Relaxed structures: Ba2In3Bi2

Films of Ba2In3Bi2 with (100) faces were cut to different thicknesses. Each has the bulk's composition, and bare surfaces. Indices refer to the conventional cell of the ordered crystal (C2/m). The in-plane lattice was held at the bulk's, and all atoms relaxed.

The (100) surface of Ba2In3Bi2 (C2/m), 5.8 Å film, relaxed in PBEsol:
7
Lattice="5.2763 0 0 0 7.5502 0 0 0 16.7089" pbc="T T F"
Bi 0 4.377 6.432
Ba 0 0.529 6.755
In 2.638 3.114 7.302
In 2.638 5.88 8.354
In 2.638 1.096 9.407
Ba 0 3.681 9.954
Bi 0 7.383 10.277

The (100) surface of Ba2In3Bi2 (C2/m), 11.5 Å film, relaxed in PBEsol:
14
Lattice="5.2763 0 0 0 7.5502 0 0 0 22.4754" pbc="T T F"
Bi 0 4.357 6.45
Ba 0 0.488 6.706
In 2.638 2.994 7.134
In 2.638 5.793 8.231
In 2.638 1.101 9.399
Ba 0 3.583 9.993
Bi 0 7.209 10.117
Bi 2.638 2.882 12.359
Ba 2.638 6.508 12.482
In 0 1.439 13.076
In 0 4.297 14.245
In 0 7.097 15.342
Ba 2.638 2.052 15.769
Bi 2.638 5.733 16.025

The (100) surface of Ba2In3Bi2 (C2/m), 17.3 Å film, relaxed in PBEsol:
21
Lattice="5.2763 0 0 0 7.5502 0 0 0 28.2419" pbc="T T F"
Bi 0 4.51 6.589
Ba 0 0.521 6.804
In 2.638 2.942 6.813
In 2.638 5.696 8.346
In 2.638 1.092 9.273
Ba 0 3.622 10.021
Bi 0 7.283 10.288
Bi 2.638 2.801 12.292
Ba 2.638 6.424 12.513
In 0 1.398 13.007
In 0 4.21 14.121
In 0 7.022 15.235
Ba 2.638 1.996 15.729
Bi 2.638 5.62 15.95
Bi 0 1.137 17.953
Ba 0 4.798 18.22
In 2.638 7.328 18.968
In 2.638 2.725 19.895
Ba 0 0.349 21.438
In 2.638 5.479 21.429
Bi 0 3.91 21.653
